Relaxed structures: Pt2S2SeTe

One point defect at a time was put into Pt2S2SeTe: Se interstitial; Te interstitial. The perfect cell has 24 atoms. Its lattice was held, and the atoms relaxed.

A neutral Se interstitial in Pt2S2SeTe (Pm), 24-atom cell, relaxed in PBE+D3(BJ) (VASP):
25
Lattice="-4.8489 0 -6.3952 5.042 0 -6.5668 4.9454 -7.4411 -0.0858" pbc="T T T"
S 4.139 -5.422 -10.969
Pt 4.878 -7.392 -9.883
Se 2.718 -1.86 -9.905
S 0.748 -1.86 -8.75
S 6.174 -5.677 -8.714
S 1.228 -5.484 -8.628
Te 8.599 -7.422 -7.807
Te 3.653 -3.74 -7.721
Te 3.489 -7.418 -7.569
Te -1.456 -3.744 -7.483
Pt 5.125 -5.622 -6.58
Pt 5.086 -1.86 -6.563
Pt 0.179 -5.54 -6.494
Pt 0.204 -1.86 -6.55
Se 6.7 -7.429 -5.745
Se 1.755 -3.732 -5.659
Se 6.388 -3.734 -5.431
Se 1.443 -7.428 -5.345
S 3.743 -1.86 -4.594
S 4.043 -5.74 -4.488
S -0.325 -1.86 -4.357
Pt 5.369 -7.399 -3.356
Pt 4.781 -3.769 -3.402
Pt 0.424 -3.763 -3.27
S 1.358 -1.86 -2.022

A neutral Te interstitial in Pt2S2SeTe (Pm), 24-atom cell, relaxed in PBE+D3(BJ) (VASP):
25
Lattice="-4.8489 0 -6.3952 5.042 0 -6.5668 4.9454 -7.4411 -0.0858" pbc="T T T"
Se 1.843 -3.744 -11.583
S 4.104 -5.967 -10.889
Pt 4.048 -3.744 -10.331
Pt 0.272 -3.744 -9.567
Pt 0.326 -0.155 -9.58
S 1.367 -5.553 -8.469
S 1.367 -1.935 -8.469
S 6.475 -6.033 -8.419
Te 3.854 -3.744 -7.569
Te 3.664 -7.363 -7.45
Te 3.664 -0.126 -7.45
Te -1.258 -3.744 -7.314
Pt 0.257 -5.682 -6.367
Pt 5.324 -5.625 -6.378
Pt 5.324 -1.863 -6.378
Pt 0.257 -1.806 -6.367
Se 1.806 -3.744 -5.726
Se 1.744 -7.422 -5.31
Se 1.744 -0.066 -5.31
S 4.092 -5.561 -4.343
S 4.092 -1.928 -4.343
S -0.938 -1.522 -4.322
Pt 5.175 -7.334 -3.185
Te 1.456 -3.744 -3.023
S 1.433 -1.456 -1.852
